Orthorhombic TiFe6Ge6 from first principles

This crystal was modelled from MnFe6Ge6 (Immm) by replacing Mn by Ti.

We optimised the atoms and lattice with plane-wave r2SCAN in VASP, keeping the symmetry. For comparison we relaxed it with PBEsol (GPAW) and the machine-learned potential MACE-MPA-0.

Computing times, on virtual CPUs of a shared Intel Xeon server
Method | k-points | One run
r2SCAN (VASP) | 8×8×8 | not given
r2SCAN (GPAW) | 8×8×8 | 20 min on 8 CPUs
PBEsol (GPAW) | 8×8×8 | 9.5 min on 8 CPUs
MACE-MPA-0 | n/a | under 1 s on 1 CPU
PBEsol+DMFT (w2dynamics) | 8×8×8 | not given
One run is the wall time to compute the 13-atom cell from scratch, at fixed geometry with those k-points, plus any analysis of its bands, orbitals and charges, which differs between methods. DMFT's k-points and times are for primitive cells, which can have fewer atoms, and one run covers its bands and all the iterations of its loop.

r2SCAN tends to overstate a metal's moments. The density of states is a broadened average over interpolated bands, and can be 20% or more from the value at the Fermi level itself. The spins were started parallel, and another order may lie lower.

The crystal is orthorhombic (Immm). Its primitive cell in POSCAR format:
TiFe6Ge6
1.0
-2.5126 4.0464 4.3564
2.5126 -4.0464 4.3564
2.5126 4.0464 -4.3564
Ti Fe Ge
1 6 6
Direct
0 0 0
0.7443 0.5 0.2443
0.2557 0.5 0.7557
0.5 0.5 0.5
0 0 0.5
0.5 0 0
0 0.5 0
0.3415 0 0.3415
0.6585 0 0.6585
0.3229 0.3229 0
0.6771 0.6771 0
0.1566 0.6566 0.5
0.8434 0.3434 0.5

Formation energy (eV/atom): r2SCAN gives −0.142, PBEsol gives −0.289, MACE-MPA-0 gives −0.208
Spin moment per atom (μB): r2SCAN gives 1.09, PBEsol gives 0.63
Volume per atom (Å³): r2SCAN gives 13.63, PBEsol gives 12.86, MACE-MPA-0 gives 13.49
Bulk modulus (GPa): MACE-MPA-0 gives 148
Density of states within 0.4 eV of E_F (states/eV per atom): r2SCAN gives 0.48, PBEsol gives 1.00

It has no band gap in r2SCAN, and the states at the Fermi level are mainly Fe d. Dynamical mean-field theory (PBEsol+DMFT in w2dynamics; U = 6.6 eV and J = 0.82 eV on Fe d; U = 3.7 eV and J = 0.57 eV on Ti d) describes the paramagnet at 600 K. Such results depend on U and J. The paramagnet is a metal whose quasiparticles are damped, so its mass enhancement is rough. It has a mass enhancement of 2.8 and unscreened d moments of up to 1.2 μB.

A sample of this composition has been made, with a cell that fits P6/mmm (Mazet, 2000).

At 0 K, MACE-MPA-0 finds no imaginary vibration at the zone centre.